Relaxed structures: Co5GaB2

In Co5GaB2, a fraction x of the B atoms was replaced by C. Every composition used one cell of 8 atoms with 2 of these sites, and the atoms and the lattice relaxed.

Co5GaB2 (Immm), spin-polarized, relaxed in r2SCAN (doubtful):
{"group": "Immm", "cell": {"a": 2.799, "b": 5.482, "c": 10.279}, "sites": [["B", "4i", 0, 0, 0.2082], ["Co", "2a", 0, 0, 0], ["Co", "8l", 0, 0.2521, 0.3529], ["Ga", "2d", 0, 0.5, 0]]}

Co5GaB2 (Immm), spin-polarized, relaxed in HSE06 (doubtful):
{"group": "Immm", "cell": {"a": 2.875, "b": 5.547, "c": 10.405}, "sites": [["B", "4i", 0, 0, 0.2062], ["Co", "2a", 0, 0, 0], ["Co", "8l", 0, 0.2511, 0.3492], ["Ga", "2d", 0, 0.5, 0]]}

Co5GaB2 (Immm), spin-polarized, relaxed in HSEsol (doubtful):
{"group": "Immm", "cell": {"a": 2.835, "b": 5.518, "c": 10.184}, "sites": [["B", "4i", 0, 0, 0.209], ["Co", "2a", 0, 0, 0], ["Co", "8l", 0, 0.2548, 0.3504], ["Ga", "2d", 0, 0.5, 0]]}

Co5GaBC (Imm2), spin-polarized, relaxed in r2SCAN (doubtful):
{"group": "Imm2", "cell": {"a": 2.69, "b": 5.22, "c": 11.057}, "sites": [["B", "2a", 0, 0, 0.2106], ["C", "2a", 0, 0, 0.7872], ["Co", "2a", 0, 0, 0.0027], ["Co", "4d", 0, 0.2471, 0.6557], ["Co", "4d", 0, 0.2613, 0.3449], ["Ga", "2b", 0, 0.5, 0.9983]]}

Co5GaBC (Imm2), spin-polarized, relaxed in HSE06 (doubtful):
{"group": "Imm2", "cell": {"a": 2.815, "b": 5.414, "c": 10.64}, "sites": [["B", "2a", 0, 0, 0.2095], ["C", "2a", 0, 0, 0.7912], ["Co", "2a", 0, 0, 0.0015], ["Co", "4d", 0, 0.2501, 0.6558], ["Co", "4d", 0, 0.2638, 0.3447], ["Ga", "2b", 0, 0.5, 0.9967]]}

Co5GaBC (Imm2), spin-polarized, relaxed in HSEsol (doubtful):
{"group": "Imm2", "cell": {"a": 2.775, "b": 5.36, "c": 10.531}, "sites": [["B", "2a", 0, 0, 0.2099], ["C", "2a", 0, 0, 0.7905], ["Co", "2a", 0, 0, 0.0015], ["Co", "4d", 0, 0.2498, 0.6551], ["Co", "4d", 0, 0.2639, 0.3455], ["Ga", "2b", 0, 0.5, 0.997]]}

Co5GaC2 (Immm), spin-polarized, not the ground state, relaxed in r2SCAN (doubtful):
{"group": "Immm", "cell": {"a": 2.675, "b": 5.061, "c": 11.259}, "sites": [["C", "4i", 0, 0, 0.211], ["Co", "2a", 0, 0, 0], ["Co", "8l", 0, 0.2553, 0.3422], ["Ga", "2d", 0, 0.5, 0]]}

Co5GaC2 (Immm), spin-polarized, not the ground state, relaxed in HSE06 (doubtful):
{"group": "Immm", "cell": {"a": 2.819, "b": 5.308, "c": 10.775}, "sites": [["C", "4i", 0, 0, 0.2084], ["Co", "2a", 0, 0, 0], ["Co", "8l", 0, 0.2579, 0.3436], ["Ga", "2d", 0, 0.5, 0]]}
